Computed properties of V3GeS8 (Immm)

V3GeS8 was built from VO2 (P42/mnm) by replacing O by S, then replacing 25% of the V by Ge in an ordered pattern.

How was it computed?
Structure relaxed by r2SCAN in our DFT code. Relaxed separately: the hybrid HSE06 (our DFT code) and PBEsol (our DFT code).

Computing times, on virtual CPUs of a shared AMD EPYC server
Method | k-points | One run
r2SCAN (our DFT code) | 6×6×6 | 98 s on 2 CPUs
PBEsol (our DFT code) | 6×6×6 | 97 s on 1 CPU
r2SCAN+SOC (VASP) | 6×6×6 | not given
r2SCAN+D3(BJ) (our DFT code) | 6×6×6 | 88 s on 1 CPU
HSE06 (our DFT code) | 6×6×6 | 97 s on 12 CPUs
PBEsol+DMFT (w2dynamics) | 6×6×6 | not given
One run is the wall time to compute the 12-atom cell from scratch, at fixed geometry with those k-points, plus any analysis of its bands, orbitals and charges, which differs between methods. DMFT's k-points and times are for primitive cells, which can have fewer atoms, and one run covers its bands and all the iterations of its loop.

A machine-learned potential finds that this structure, once disturbed, distorts and gains at least 19 meV per atom. r2SCAN tends to overstate a metal's moments. The formation energy's elemental references include the S8 molecule. HSE06 tends to make a metal's bands too wide and its moments too large, so a GGA is often nearer to measurement. The density of states is a broadened average over interpolated bands, and can be 20% or more from the value at the Fermi level itself. Bulk V3GeS8 was computed with parallel spins. At its relaxed geometry under PBEsol, one antiparallel start ends within 15 meV per magnetic atom, so the true order is left open. That test may not hold for r2SCAN, which finds much larger moments.

Where are the atoms?
data_V3GeS8
_symmetry_space_group_name_H-M 'Immm'
_symmetry_Int_Tables_number 71
_cell_length_a 6.966
_cell_length_b 7.92
_cell_length_c 8.07
_cell_angle_alpha 90
_cell_angle_beta 90
_cell_angle_gamma 90
loop_
_atom_site_label
_atom_site_fract_x
_atom_site_fract_y
_atom_site_fract_z
S1 0 0 0.3173
S2 0 0.5 0.2033
S3 0.2516 0.196 0
Ge1 0 0 0
V1 0.5 0 0
V2 0.2306 0.5 0

What does the calculation predict?
Method | Formation energy (eV/atom) | Spin moment per atom (μB) | Volume per atom (Å³) | Density of states within 0.4 eV of E_F (states/eV per atom)
r2SCAN | −0.739 | 0.25 | 18.55 | 0.40
HSE06 | −0.694 | 0.25 | 18.34 | 0.24
PBEsol | −0.639 | 0.12 | 17.76 | 0.65

It has no band gap in r2SCAN, and the states at the Fermi level are mainly S p and V d. It has none in HSE06 either. Dynamical mean-field theory (PBEsol+DMFT in w2dynamics; U = 4.9 eV and J = 0.64 eV on V d; a static U of 3 eV on S p) describes the paramagnet at 600 K. Such results depend on U and J, and some true Mott insulators stay metals. The paramagnet is a metal whose quasiparticles are damped, so its mass enhancement is rough. It has a mass enhancement of 2.0 and unscreened d moments of up to 1.1 μB.

What is known of its stability?
At 0 K, r2SCAN finds it unstable, with imaginary vibration at the zone centre (down to 91i cm⁻¹).